Relaxed structures: Cu2ZnSiS4

In Cu2ZnSiS4, a fraction x of the Cu atoms was replaced by Ag. Every composition used one cell of 16 atoms with 4 of these sites, and the atoms and the lattice relaxed.

Cu3AgZn2Si2S8 (P1), relaxed in PBEsol (VASP):
16
Lattice="7.312 0.0039 -0.0107 0.0034 6.4661 0.0068 -0.0088 0.0065 6.1552" pbc="T T T"
Zn 3.696 2.238 0.039
Si 7.283 2.135 0.061
S 5.575 1.022 0.793
S 1.746 1.205 0.841
S 7.191 4.124 0.799
S 3.77 4.328 0.979
Cu 5.469 1.105 3.061
Cu 1.848 1.19 3.1
Zn 7.274 4.182 3.128
Si 3.679 4.32 3.111
S 1.906 5.418 3.654
S 3.677 2.297 3.857
S 5.391 5.415 3.865
S 7.295 2.059 4.054
Ag 1.794 5.386 6.079
Cu 5.49 5.389 6.11

Cu3AgZn2Si2S8 (P1), relaxed in r2SCAN (VASP):
16
Lattice="7.3466 0.0023 -0.0135 0.002 6.5298 0.0129 -0.0112 0.0123 6.195" pbc="T T T"
Zn 3.705 2.267 0.044
Si 7.312 2.156 0.064
S 5.607 1.043 0.786
S 1.739 1.24 0.846
S 7.221 4.138 0.802
S 3.792 4.358 1.007
Cu 5.495 1.111 3.081
Cu 1.86 1.201 3.126
Zn 7.308 4.214 3.14
Si 3.697 4.363 3.13
S 1.925 5.453 3.663
S 3.694 2.349 3.888
S 5.407 5.45 3.883
S 7.33 2.09 4.103
Ag 1.8 5.464 6.118
Cu 5.512 5.451 6.151

CuAgZnSiS4 (Pc), relaxed in PBEsol (VASP):
{"group": "Pc", "cell": {"a": 6.239, "b": 6.581, "c": 9.604, "beta": 130.23}, "sites": [["Ag", "2a", 0.2582, 0.1664, 0.7461], ["Cu", "2a", 0.7548, 0.1793, 0.2536], ["S", "2a", 0.1008, 0.1846, 0.2383], ["S", "2a", 0.348, 0.3306, 0.0136], ["S", "2a", 0.6652, 0.1565, 0.7616], ["S", "2a", 0.8517, 0.3665, 0.487], ["Si", "2a", 0.9904, 0.3322, 0.9994], ["Zn", "2a", 0.4906, 0.3524, 0.5003]]}

CuAgZnSiS4 (Pc), relaxed in r2SCAN (VASP):
{"group": "Pc", "cell": {"a": 6.285, "b": 6.662, "c": 9.648, "beta": 130.28}, "sites": [["Ag", "2a", 0.2578, 0.1631, 0.7452], ["Cu", "2a", 0.7539, 0.178, 0.254], ["S", "2a", 0.1001, 0.1888, 0.2371], ["S", "2a", 0.345, 0.3329, 0.0142], ["S", "2a", 0.6702, 0.159, 0.7632], ["S", "2a", 0.8506, 0.3713, 0.4863], ["Si", "2a", 0.9908, 0.3327, 0.9995], ["Zn", "2a", 0.4914, 0.3541, 0.5005]]}

CuAg3Zn2Si2S8 (P1), relaxed in PBEsol (VASP):
16
Lattice="7.3244 0.0064 -0.0078 0.0057 6.7353 -0.0237 -0.0064 -0.0226 6.3161" pbc="T T T"
Si 7.294 2.267 0.019
Cu 5.526 5.551 -0.021
Zn 3.706 2.429 0.062
S 5.581 1.061 0.596
S 1.756 1.237 0.645
S 7.202 4.242 0.859
S 3.779 4.512 1.067
Ag 5.459 1.063 3.034
Ag 1.881 1.155 3.084
Zn 7.284 4.362 3.201
Si 3.69 4.49 3.222
S 1.907 5.534 3.813
S 3.695 2.539 4.047
S 5.404 5.536 4.021
S 7.302 2.307 4.21
Ag 1.782 5.524 6.276

Ag2ZnSiS4 (Pmn21), relaxed in HSE06 (VASP):
{"group": "Pmn2_1", "cell": {"a": 7.376, "b": 7.067, "c": 6.459}, "sites": [["Ag", "4b", 0.2422, 0.8339, 0.9941], ["S", "2a", 0, 0.3473, 0.6798], ["S", "2a", 0, 0.6094, 0.1455], ["S", "4b", 0.2364, 0.1824, 0.1029], ["Si", "2a", 0, 0.337, 0.0089], ["Zn", "2a", 0, 0.6383, 0.512]]}

Ag2ZnSiS4 (Pmn21), relaxed in PBEsol (VASP):
{"group": "Pmn2_1", "cell": {"a": 7.293, "b": 6.907, "c": 6.396}, "sites": [["Ag", "4b", 0.2406, 0.8295, 0.9909], ["S", "2a", 0, 0.3437, 0.6754], ["S", "2a", 0, 0.6149, 0.148], ["S", "4b", 0.2397, 0.1756, 0.1061], ["Si", "2a", 0, 0.3349, 0.0094], ["Zn", "2a", 0, 0.6407, 0.5134]]}
